Relaxed structures: PbHgSSe

In PbHgSSe, every Hg atom was replaced by Zn or Cd. Each began in the structure of PbHgSSe, and the atoms and the lattice relaxed within its symmetry.

PbHgSSe (P3m1), relaxed in r2SCAN (our DFT code):
{"group": "P3m1", "cell": {"a": 4.289, "c": 7.176}, "sites": [["Hg", "1b", "1/3", "2/3", 0.9306], ["Pb", "1c", "2/3", "1/3", 0.4674], ["S", "1b", "1/3", "2/3", 0.2817], ["Se", "1a", 0, 0, 0.7759]]}

PbHgSSe (P3m1), relaxed in PBEsol (our DFT code):
{"group": "P3m1", "cell": {"a": 4.25, "c": 7.067}, "sites": [["Hg", "1a", 0, 0, 0.0698], ["Pb", "1b", "1/3", "2/3", 0.5293], ["S", "1a", 0, 0, 0.7175], ["Se", "1c", "2/3", "1/3", 0.2278]]}

PbHgSSe (P3m1), relaxed in WC (SIESTA):
{"group": "P3m1", "cell": {"a": 4.279, "c": 7.156}, "sites": [["Hg", "1a", 0, 0, 0.0685], ["Pb", "1b", "1/3", "2/3", 0.5299], ["S", "1a", 0, 0, 0.717], ["Se", "1c", "2/3", "1/3", 0.2289]]}

PbZnSSe (P3m1), relaxed in r2SCAN (our DFT code):
{"group": "P3m1", "cell": {"a": 4.085, "c": 7.065}, "sites": [["Pb", "1c", "2/3", "1/3", 0.4617], ["S", "1b", "1/3", "2/3", 0.2572], ["Se", "1a", 0, 0, 0.8085], ["Zn", "1b", "1/3", "2/3", 0.9281]]}

PbZnSSe (P3m1), relaxed in PBEsol (our DFT code):
{"group": "P3m1", "cell": {"a": 4.058, "c": 6.95}, "sites": [["Pb", "1c", "2/3", "1/3", 0.4657], ["S", "1b", "1/3", "2/3", 0.2584], ["Se", "1a", 0, 0, 0.8043], ["Zn", "1b", "1/3", "2/3", 0.9273]]}

PbZnSSe (P3m1), relaxed in WC (SIESTA):
{"group": "P3m1", "cell": {"a": 4.101, "c": 6.989}, "sites": [["Pb", "1b", "1/3", "2/3", 0.5335], ["S", "1a", 0, 0, 0.7397], ["Se", "1c", "2/3", "1/3", 0.2], ["Zn", "1a", 0, 0, 0.0712]]}

PbCdSSe (P3m1), relaxed in r2SCAN (our DFT code):
{"group": "P3m1", "cell": {"a": 4.267, "c": 7.214}, "sites": [["Cd", "1b", "1/3", "2/3", 0.9295], ["Pb", "1c", "2/3", "1/3", 0.465], ["S", "1b", "1/3", "2/3", 0.2784], ["Se", "1a", 0, 0, 0.7827]]}

PbCdSSe (P3m1), relaxed in PBEsol (our DFT code):
{"group": "P3m1", "cell": {"a": 4.228, "c": 7.105}, "sites": [["Cd", "1a", 0, 0, 0.0708], ["Pb", "1b", "1/3", "2/3", 0.5317], ["S", "1a", 0, 0, 0.7208], ["Se", "1c", "2/3", "1/3", 0.2211]]}

PbCdSSe (P3m1), relaxed in WC (SIESTA):
{"group": "P3m1", "cell": {"a": 4.254, "c": 7.167}, "sites": [["Cd", "1a", 0, 0, 0.069], ["Pb", "1b", "1/3", "2/3", 0.5317], ["S", "1a", 0, 0, 0.7204], ["Se", "1c", "2/3", "1/3", 0.2233]]}

PbCdSSe (P3m1), held on the lattice of PbHgSSe, relaxed in r2SCAN (our DFT code):
{"group": "P3m1", "cell": {"a": 4.289, "c": 7.176}, "sites": [["Cd", "1b", "1/3", "2/3", 0.9285], ["Pb", "1c", "2/3", "1/3", 0.4649], ["S", "1b", "1/3", "2/3", 0.2793], ["Se", "1a", 0, 0, 0.783]]}

PbCdSSe (P3m1), held on the lattice of PbHgSSe, relaxed in PBEsol (our DFT code):
{"group": "P3m1", "cell": {"a": 4.25, "c": 7.067}, "sites": [["Cd", "1a", 0, 0, 0.0719], ["Pb", "1b", "1/3", "2/3", 0.5319], ["S", "1a", 0, 0, 0.7198], ["Se", "1c", "2/3", "1/3", 0.2208]]}

PbCdSSe (P3m1), held on the lattice of PbHgSSe, relaxed in WC (SIESTA):
{"group": "P3m1", "cell": {"a": 4.279, "c": 7.155}, "sites": [["Cd", "1b", "1/3", "2/3", 0.9304], ["Pb", "1c", "2/3", "1/3", 0.4677], ["S", "1b", "1/3", "2/3", 0.2802], ["Se", "1a", 0, 0, 0.7773]]}
